Relaxed structures: CuInO2

In CuInO2, one In atom in 7 was replaced by Si, Sn or Pb. All runs used one cell of 28 atoms, in which the atoms and the lattice relaxed.

CuInO2 (R-3m), relaxed in PBE:
{"group": "R-3m", "cell": {"a": 3.36, "c": 17.469}, "sites": [["Cu", "3a", 0, 0, 0], ["In", "3b", 0, 0, 0.5], ["O", "6c", 0, 0, 0.1057]]}

Si substituting for In in CuInO2 (R-3m), 1 in 7, relaxed in PBE:
{"group": "R-3", "cell": {"a": 8.708, "c": 17.454}, "sites": [["Cu", "3b", 0, 0, 0.5], ["Cu", "18f", 0.0369, 0.8328, 0.1652], ["In", "18f", 0.0533, 0.8086, 0.6654], ["O", "6c", 0, 0, 0.3955], ["O", "18f", 0.0369, 0.8425, 0.0575], ["O", "18f", 0.0496, 0.8113, 0.2711], ["Si", "3a", 0, 0, 0]]}

Sn substituting for In in CuInO2 (R-3m), 1 in 7, relaxed in PBE:
{"group": "R-3", "cell": {"a": 8.91, "c": 17.55}, "sites": [["Cu", "3b", 0, 0, 0.5], ["Cu", "18f", 0.0437, 0.8147, 0.1671], ["In", "18f", 0.047, 0.8097, 0.6661], ["O", "6c", 0, 0, 0.3951], ["O", "18f", 0.0449, 0.8173, 0.061], ["O", "18f", 0.0465, 0.8087, 0.2727], ["Sn", "3a", 0, 0, 0]]}

Pb substituting for In in CuInO2 (R-3m), 1 in 7, relaxed in PBE:
{"group": "R-3", "cell": {"a": 9.019, "c": 17.521}, "sites": [["Cu", "3b", 0, 0, 0.5], ["Cu", "18f", 0.0539, 0.7973, 0.1675], ["In", "18f", 0.044, 0.8101, 0.6676], ["O", "6c", 0, 0, 0.3937], ["O", "18f", 0.046, 0.8074, 0.2722], ["O", "18f", 0.0533, 0.7938, 0.0633], ["Pb", "3a", 0, 0, 0]]}
